Hexagonal Ta7NbN8 from first principles

This crystal was derived from NbN (P63/mmc) by replacing 87.5% of the Nb by Ta in an ordered pattern.

We optimised the atoms and lattice with plane-wave r2SCAN in our DFT code, keeping the symmetry. For comparison we relaxed it with the hybrid HSE06 (our DFT code), the machine-learned potential PET-OMat-S and the hybrid HSE12s (our DFT code).

Computing times, on virtual CPUs of a shared AMD EPYC server
Method | k-points | One run
r2SCAN (our DFT code) | 6×6×6 | 65 s on 1 CPU
r2SCAN (VASP) | 6×6×6 | not given
OFR2 (VASP) | 6×6×6 | not given
r2SCAN+D3(BJ)+SOC (our DFT code) | 6×6×6 | 98 s on 2 CPUs
HSE06 (our DFT code) | 6×6×6 | 70 s on 8 CPUs
HSE12s (our DFT code) | 6×6×6 | 67 s on 8 CPUs
PET-OMat-S | n/a | under 1 s on 1 CPU
PBEsol+DMFT (w2dynamics) | 8×8×8 | not given
One run is the wall time to compute the 16-atom cell from scratch, at fixed geometry with those k-points, plus any analysis of its bands, orbitals and charges, which differs between methods. DMFT's k-points and times are for primitive cells, which can have fewer atoms, and one run covers its bands and all the iterations of its loop.

HSE06 tends to make a metal's bands too wide and its moments too large, so a GGA is often nearer to measurement. HSE12s tends to make a metal's bands too wide and its moments too large, so a GGA is often nearer to measurement. HSE12s is a refit of the screened hybrid HSE06, with more exact exchange of half the range. The density of states is a broadened average over interpolated bands, and can be 20% or more from the value at the Fermi level itself.

Hexagonal, P-6m2 (No. 187), with a = 5.901 Å, c = 5.626 Å
N 6n (0.1653, 0.3306, 0.251), 2i (2/3, 1/3, 0.249)
Ta 3k (0.0001, 0.5001, 1/2), 1b (0, 0, 1/2), 3j (0.3320, 0.1660, 0)
Nb 1c (1/3, 2/3, 0)

Property | Method and value
Formation energy (eV/atom) | r2SCAN gives −1.254, HSE06 gives −1.211, PET-OMat-S gives −1.099
Volume per atom (Å³) | r2SCAN gives 10.60, HSE06 gives 10.49, PET-OMat-S gives 10.77, HSE12s gives 10.42
Bulk modulus (GPa) | PET-OMat-S gives 348
Density of states within 0.4 eV of E_F (states/eV per atom) | r2SCAN gives 0.16, HSE06 gives 0.12, HSE12s gives 0.12

It has no band gap in r2SCAN, and the states at the Fermi level are mainly Ta d. It has none in HSE06 or HSE12s either. Dynamical mean-field theory (PBEsol+DMFT in w2dynamics; U = 3.1 eV and J = 0.48 eV on Nb d; a static U of 6 eV on N p) describes the paramagnet at 600 K. Such results depend on U and J, and some true Mott insulators stay metals. The paramagnet is a Fermi liquid. It has a mass enhancement of 1.0 and no large unscreened d moment.

At 0 K, PBEsol in our DFT code finds no imaginary vibration at the zone centre.